Orthorhombic PtAuPb2 from first principles

This crystal was modelled from PtAuBi2 (P-3m1) by replacing Bi by Pb, then relaxing it anew from a structure of space group Pmma.

r2SCAN: meta-GGA DFT (VASP), gave the structure
HSE06: hybrid DFT (VASP), at the r2SCAN geometry
PBEsol: plane-wave DFT (VASP), relaxed for itself
PET-OMAD-S: machine-learned potential, relaxed for itself

Computing times, on virtual CPUs of a shared Intel Xeon server
Method | k-points | One run
r2SCAN (VASP) | 7×9×5 | not given
r2SCAN (GPAW) | 7×9×5 | 6.7 min on 8 CPUs
PBEsol (VASP) | 7×9×5 | not given
MS2 (GPAW) | 7×9×5 | 4.4 min on 8 CPUs
SCAN+rVV10 (VASP) | 7×9×5 | not given
HSE06 (VASP) | 6×8×4 | not given
PET-OMAD-S | n/a | under 1 s on 1 CPU
One run is the wall time to compute the 8-atom cell from scratch, at fixed geometry with those k-points, plus any analysis of its bands, orbitals and charges, which differs between methods. HSE06 (VASP) takes its exact exchange from every second k-point along each axis.

HSE06 tends to make a metal's bands too wide and its moments too large, so a GGA is often nearer to measurement. The density of states is a broadened average over interpolated bands, and can be 20% or more from the value at the Fermi level itself.

The crystal is orthorhombic (Pmma). Its primitive cell in extended XYZ format, in Å:
8
Lattice="5.7732 0 0 0 4.1637 0 0 0 7.8505" pbc="T T T"
Pt 4.33 0 1.314
Pt 1.443 0 6.536
Au 2.887 2.082 0
Au 0 2.082 0
Pb 4.33 0 6.068
Pb 1.443 0 1.782
Pb 4.33 2.082 3.153
Pb 1.443 2.082 4.698

Formation energy (eV/atom): r2SCAN gives −0.148, PBEsol gives −0.102, PET-OMAD-S gives −0.101
Volume per atom (Å³): r2SCAN gives 23.59, PBEsol gives 22.66, PET-OMAD-S gives 22.98
Bulk modulus (GPa): PET-OMAD-S gives 63
Density of states at E_F (states/eV per atom): r2SCAN gives 0.42, HSE06 gives 0.34, PBEsol gives 0.45

It has no band gap in r2SCAN. It has none in HSE06 either. The force field EAM has no result, as it relaxes the crystal to another structure.

At 0 K, PET-OMAD-S finds no imaginary vibration in a supercell of 32 atoms. In r2SCAN another structure, of space group P-3m1, lies 56 meV/atom lower.